Relaxed structures: La4Pt3Ni

In La4Pt3Ni, one Ni atom in 4 was replaced by Pd or Au. All runs used one cell of 32 atoms, in which the atoms and the lattice relaxed.

Pd substituting for Ni in La4Pt3Ni (Pmm2), 1 in 4, relaxed in r2SCAN:
{"group": "Fmm2", "cell": {"a": 8.995, "b": 15.889, "c": 22.312}, "sites": [["La", "4a", 0, 0, 0.4981], ["La", "4a", 0, 0, 0.9997], ["La", "8b", 0.25, 0.25, 0.3626], ["La", "8c", 0, 0.125, 0.247], ["La", "8c", 0, 0.1259, 0.7467], ["La", "8c", 0, 0.2486, 0.5001], ["La", "8d", 0.249, 0, 0.8619], ["La", "16e", 0.2429, 0.1267, 0.1135], ["Ni", "4a", 0, 0, 0.1381], ["Ni", "8c", 0, 0.2493, 0.639], ["Pd", "4a", 0, 0, 0.6357], ["Pt", "8b", 0.25, 0.25, 0.2213], ["Pt", "8c", 0, 0.1247, 0.3844], ["Pt", "8c", 0, 0.1254, 0.884], ["Pt", "8d", 0.2457, 0, 0.2223], ["Pt", "16e", 0.2488, 0.1254, 0.9767]]}

Pd substituting for Ni in La4Pt3Ni (Pmm2), 1 in 4, relaxed in PBEsol:
{"group": "Fmm2", "cell": {"a": 8.92, "b": 15.717, "c": 21.863}, "sites": [["La", "4a", 0, 0, 0.4984], ["La", "4a", 0, 0, 0], ["La", "8b", 0.25, 0.25, 0.3623], ["La", "8c", 0, 0.1251, 0.2471], ["La", "8c", 0, 0.1258, 0.7469], ["La", "8c", 0, 0.2486, 0.5006], ["La", "8d", 0.2492, 0, 0.8617], ["La", "16e", 0.2432, 0.1265, 0.1131], ["Ni", "4a", 0, 0, 0.1386], ["Ni", "8c", 0, 0.2487, 0.6395], ["Pd", "4a", 0, 0, 0.6357], ["Pt", "8b", 0.25, 0.25, 0.221], ["Pt", "8c", 0, 0.1249, 0.3851], ["Pt", "8c", 0, 0.1254, 0.8849], ["Pt", "8d", 0.2461, 0, 0.2218], ["Pt", "16e", 0.2488, 0.1255, 0.9761]]}

Pd substituting for Ni in La4Pt3Ni (Pmm2), 1 in 4, relaxed in r2SCAN+rVV10:
{"group": "Fmm2", "cell": {"a": 8.967, "b": 15.798, "c": 22.155}, "sites": [["La", "4a", 0, 0, 0], ["La", "4a", 0, 0, 0.4983], ["La", "8b", 0.25, 0.25, 0.3625], ["La", "8c", 0, 0.1251, 0.2471], ["La", "8c", 0, 0.1259, 0.7468], ["La", "8c", 0, 0.2486, 0.5005], ["La", "8d", 0.249, 0, 0.8618], ["La", "16e", 0.243, 0.1267, 0.1134], ["Ni", "4a", 0, 0, 0.138], ["Ni", "8c", 0, 0.2489, 0.6388], ["Pd", "4a", 0, 0, 0.6356], ["Pt", "8b", 0.25, 0.25, 0.2215], ["Pt", "8c", 0, 0.1248, 0.3845], ["Pt", "8c", 0, 0.1254, 0.8843], ["Pt", "8d", 0.2459, 0, 0.2223], ["Pt", "16e", 0.2488, 0.1254, 0.9765]]}

Au substituting for Ni in La4Pt3Ni (Pmm2), 1 in 4, relaxed in r2SCAN:
{"group": "Fmm2", "cell": {"a": 8.97, "b": 15.876, "c": 22.511}, "sites": [["Au", "4a", 0, 0, 0.6349], ["La", "4a", 0, 0, 0.4956], ["La", "4a", 0, 0, 0.9993], ["La", "8b", 0.25, 0.25, 0.3628], ["La", "8c", 0, 0.125, 0.248], ["La", "8c", 0, 0.1266, 0.7471], ["La", "8c", 0, 0.2471, 0.4996], ["La", "8d", 0.2473, 0, 0.8617], ["La", "16e", 0.2373, 0.1283, 0.1136], ["Ni", "4a", 0, 0, 0.1393], ["Ni", "8c", 0, 0.2478, 0.6383], ["Pt", "8b", 0.25, 0.25, 0.2219], ["Pt", "8c", 0, 0.1245, 0.3842], ["Pt", "8c", 0, 0.1258, 0.8835], ["Pt", "8d", 0.2447, 0, 0.2227], ["Pt", "16e", 0.2474, 0.1254, 0.977]]}

Au substituting for Ni in La4Pt3Ni (Pmm2), 1 in 4, relaxed in PBEsol:
{"group": "Fmm2", "cell": {"a": 8.932, "b": 15.723, "c": 21.949}, "sites": [["Au", "4a", 0, 0, 0.6354], ["La", "4a", 0, 0, 0.4955], ["La", "4a", 0, 0, 0.9995], ["La", "8b", 0.25, 0.25, 0.3626], ["La", "8c", 0, 0.125, 0.2479], ["La", "8c", 0, 0.1268, 0.7474], ["La", "8c", 0, 0.2471, 0.5001], ["La", "8d", 0.2476, 0, 0.8614], ["La", "16e", 0.2378, 0.1278, 0.1132], ["Ni", "4a", 0, 0, 0.1396], ["Ni", "8c", 0, 0.2468, 0.6394], ["Pt", "8b", 0.25, 0.25, 0.2215], ["Pt", "8c", 0, 0.1247, 0.3849], ["Pt", "8c", 0, 0.1259, 0.8847], ["Pt", "8d", 0.2452, 0, 0.2221], ["Pt", "16e", 0.2476, 0.1256, 0.9761]]}

Au substituting for Ni in La4Pt3Ni (Pmm2), 1 in 4, relaxed in r2SCAN+rVV10:
{"group": "Fmm2", "cell": {"a": 8.942, "b": 15.779, "c": 22.357}, "sites": [["Au", "4a", 0, 0, 0.6349], ["La", "4a", 0, 0, 0.4958], ["La", "4a", 0, 0, 0.9996], ["La", "8b", 0.25, 0.25, 0.3626], ["La", "8c", 0, 0.1251, 0.248], ["La", "8c", 0, 0.1266, 0.7472], ["La", "8c", 0, 0.2471, 0.5], ["La", "8d", 0.2475, 0, 0.8616], ["La", "16e", 0.2374, 0.1283, 0.1134], ["Ni", "4a", 0, 0, 0.139], ["Ni", "8c", 0, 0.2471, 0.6382], ["Pt", "8b", 0.25, 0.25, 0.2221], ["Pt", "8c", 0, 0.1246, 0.3843], ["Pt", "8c", 0, 0.1258, 0.8839], ["Pt", "8d", 0.2449, 0, 0.2227], ["Pt", "16e", 0.2475, 0.1254, 0.9768]]}
